Relaxed structures: Fe2O3

In Fe2O3, one O atom in 24 was replaced by P or Br. All runs used one cell of 40 atoms, in which the atoms and the lattice relaxed.

P substituting for O in Fe2O3 (R-3c), 1 in 24, spin-polarized, relaxed in r2SCAN:
{"group": "C2", "cell": {"a": 10.919, "b": 10.046, "c": 7.268, "beta": 95.93}, "sites": [["Fe", "4c", 0.0985, 0.7475, 0.4023], ["Fe", "4c", 0.1024, 0.7526, 0.9013], ["Fe", "4c", 0.1051, 0.2502, 0.8966], ["Fe", "4c", 0.1068, 0.2494, 0.3963], ["Fe", "4c", 0.1384, 0.9957, 0.6002], ["Fe", "4c", 0.1462, 0.5012, 0.1055], ["Fe", "4c", 0.1509, 0.0007, 0.0932], ["Fe", "4c", 0.1686, 0.4982, 0.6041], ["O", "2a", 0, 0.4042, 0], ["O", "2a", 0, 0.9134, 0], ["O", "2b", 0, 0.1055, 0.5], ["O", "4c", 0.0721, 0.8199, 0.6459], ["O", "4c", 0.0795, 0.6744, 0.1571], ["O", "4c", 0.08, 0.1697, 0.154], ["O", "4c", 0.0895, 0.3343, 0.6559], ["O", "4c", 0.1602, 0.9275, 0.334], ["O", "4c", 0.1702, 0.0721, 0.8505], ["O", "4c", 0.1804, 0.4245, 0.358], ["O", "4c", 0.1831, 0.5754, 0.8428], ["O", "4c", 0.2453, 0.6539, 0.5018], ["O", "4c", 0.2464, 0.8514, 0.004], ["P", "2b", 0, 0.5799, 0.5]]}

P substituting for O in Fe2O3 (R-3c), 1 in 24, spin-polarized, relaxed in PBEsol (doubtful):
{"group": "C2", "cell": {"a": 10.521, "b": 9.475, "c": 6.984, "beta": 97.01}, "sites": [["Fe", "4c", 0.0947, 0.7507, 0.9046], ["Fe", "4c", 0.0947, 0.2516, 0.4055], ["Fe", "4c", 0.0982, 0.2508, 0.9086], ["Fe", "4c", 0.1003, 0.7489, 0.4064], ["Fe", "4c", 0.1503, 0.0006, 0.5928], ["Fe", "4c", 0.1513, 0.0044, 0.0927], ["Fe", "4c", 0.1555, 0.4978, 0.0953], ["Fe", "4c", 0.1694, 0.4954, 0.6065], ["O", "2a", 0, 0.4079, 0], ["O", "2a", 0, 0.9073, 0], ["O", "2b", 0, 0.0968, 0.5], ["O", "4c", 0.0748, 0.1741, 0.1572], ["O", "4c", 0.078, 0.8288, 0.6565], ["O", "4c", 0.079, 0.6699, 0.1552], ["O", "4c", 0.0823, 0.3268, 0.661], ["O", "4c", 0.1566, 0.9282, 0.3355], ["O", "4c", 0.1727, 0.0783, 0.8417], ["O", "4c", 0.1765, 0.5802, 0.8494], ["O", "4c", 0.1784, 0.4183, 0.3444], ["O", "4c", 0.2449, 0.1579, 0.4973], ["O", "4c", 0.2471, 0.8436, 0.0005], ["P", "2b", 0, 0.5755, 0.5]]}

P substituting for O in Fe2O3 (R-3c), 1 in 24, spin-polarized, relaxed in r2SCAN+rVV10:
{"group": "C2", "cell": {"a": 11.066, "b": 10.116, "c": 7.317, "beta": 94.92}, "sites": [["Fe", "4c", 0.1026, 0.2536, 0.3951], ["Fe", "4c", 0.1049, 0.7482, 0.894], ["Fe", "4c", 0.1054, 0.2539, 0.8956], ["Fe", "4c", 0.115, 0.7471, 0.3993], ["Fe", "4c", 0.1396, 0.0005, 0.6055], ["Fe", "4c", 0.1423, 0.0009, 0.1012], ["Fe", "4c", 0.1475, 0.4986, 0.1015], ["Fe", "4c", 0.1656, 0.4994, 0.6031], ["O", "2a", 0, 0.406, 0], ["O", "2a", 0, 0.9003, 0], ["O", "2b", 0, 0.1035, 0.5], ["O", "4c", 0.0738, 0.1757, 0.1536], ["O", "4c", 0.0779, 0.6719, 0.1576], ["O", "4c", 0.0801, 0.8232, 0.6478], ["O", "4c", 0.087, 0.3353, 0.6531], ["O", "4c", 0.1698, 0.9225, 0.3443], ["O", "4c", 0.1736, 0.0788, 0.8461], ["O", "4c", 0.175, 0.5727, 0.8415], ["O", "4c", 0.1752, 0.4286, 0.3568], ["O", "4c", 0.2446, 0.1476, 0.4857], ["O", "4c", 0.2491, 0.846, 0.9929], ["P", "2b", 0, 0.5816, 0.5]]}

Br substituting for O in Fe2O3 (R-3c), 1 in 24, spin-polarized, relaxed in r2SCAN:
{"group": "C2", "cell": {"a": 10.956, "b": 10.097, "c": 7.287, "beta": 95.46}, "sites": [["Br", "2b", 0, 0.5722, 0.5], ["Fe", "4c", 0.0973, 0.7585, 0.3978], ["Fe", "4c", 0.104, 0.7519, 0.9001], ["Fe", "4c", 0.1043, 0.253, 0.8991], ["Fe", "4c", 0.111, 0.2469, 0.3986], ["Fe", "4c", 0.1374, 0.0005, 0.611], ["Fe", "4c", 0.146, 0.5033, 0.1075], ["Fe", "4c", 0.1504, 0.0009, 0.0898], ["Fe", "4c", 0.1824, 0.4858, 0.6095], ["O", "2a", 0, 0.4071, 0], ["O", "2a", 0, 0.9143, 0], ["O", "2b", 0, 0.1024, 0.5], ["O", "4c", 0.0712, 0.8243, 0.6458], ["O", "4c", 0.0789, 0.1698, 0.1542], ["O", "4c", 0.0802, 0.6789, 0.1568], ["O", "4c", 0.0935, 0.3277, 0.6569], ["O", "4c", 0.1595, 0.9255, 0.3318], ["O", "4c", 0.1708, 0.0751, 0.8542], ["O", "4c", 0.185, 0.5738, 0.8451], ["O", "4c", 0.1863, 0.4208, 0.3586], ["O", "4c", 0.245, 0.6523, 0.5026], ["O", "4c", 0.2461, 0.853, 0.0004]]}

Br substituting for O in Fe2O3 (R-3c), 1 in 24, spin-polarized, relaxed in PBEsol (doubtful):
{"group": "C2", "cell": {"a": 10.524, "b": 9.554, "c": 6.996, "beta": 96.95}, "sites": [["Br", "2b", 0, 0.5755, 0.5], ["Fe", "4c", 0.0943, 0.7524, 0.9021], ["Fe", "4c", 0.0974, 0.2484, 0.4071], ["Fe", "4c", 0.0978, 0.7599, 0.3941], ["Fe", "4c", 0.0979, 0.249, 0.9088], ["Fe", "4c", 0.1502, 0.0028, 0.594], ["Fe", "4c", 0.152, 0.0039, 0.0897], ["Fe", "4c", 0.1555, 0.4983, 0.0989], ["Fe", "4c", 0.1782, 0.4867, 0.6155], ["O", "2a", 0, 0.4066, 0], ["O", "2a", 0, 0.9076, 0], ["O", "2b", 0, 0.0974, 0.5], ["O", "4c", 0.0753, 0.1732, 0.1576], ["O", "4c", 0.0768, 0.832, 0.6534], ["O", "4c", 0.0808, 0.674, 0.1504], ["O", "4c", 0.0854, 0.322, 0.6628], ["O", "4c", 0.1567, 0.9291, 0.3345], ["O", "4c", 0.1729, 0.0789, 0.8411], ["O", "4c", 0.1756, 0.5791, 0.8541], ["O", "4c", 0.1796, 0.4158, 0.3486], ["O", "4c", 0.248, 0.8444, 0.9973], ["O", "4c", 0.2485, 0.1564, 0.4967]]}

Br substituting for O in Fe2O3 (R-3c), 1 in 24, spin-polarized, relaxed in r2SCAN+rVV10 (doubtful):
{"group": "C2", "cell": {"a": 11.182, "b": 10.313, "c": 7.409, "beta": 95.06}, "sites": [["Br", "2b", 0, 0.5748, 0.5], ["Fe", "4c", 0.1055, 0.2553, 0.9012], ["Fe", "4c", 0.1058, 0.75, 0.8956], ["Fe", "4c", 0.1063, 0.2493, 0.3957], ["Fe", "4c", 0.1161, 0.7572, 0.3907], ["Fe", "4c", 0.1372, 0.0062, 0.0862], ["Fe", "4c", 0.1387, 0.0015, 0.6099], ["Fe", "4c", 0.1461, 0.5005, 0.1083], ["Fe", "4c", 0.1788, 0.4799, 0.6327], ["O", "2a", 0, 0.4073, 0], ["O", "2a", 0, 0.9005, 0], ["O", "2b", 0, 0.0999, 0.5], ["O", "4c", 0.0747, 0.1774, 0.1509], ["O", "4c", 0.077, 0.8256, 0.651], ["O", "4c", 0.0788, 0.6744, 0.1522], ["O", "4c", 0.0838, 0.3226, 0.6541], ["O", "4c", 0.1564, 0.9309, 0.3371], ["O", "4c", 0.1713, 0.0804, 0.8458], ["O", "4c", 0.1786, 0.5782, 0.8551], ["O", "4c", 0.1836, 0.4178, 0.3497], ["O", "4c", 0.2465, 0.1517, 0.4998], ["O", "4c", 0.2489, 0.8498, 0.0013]]}
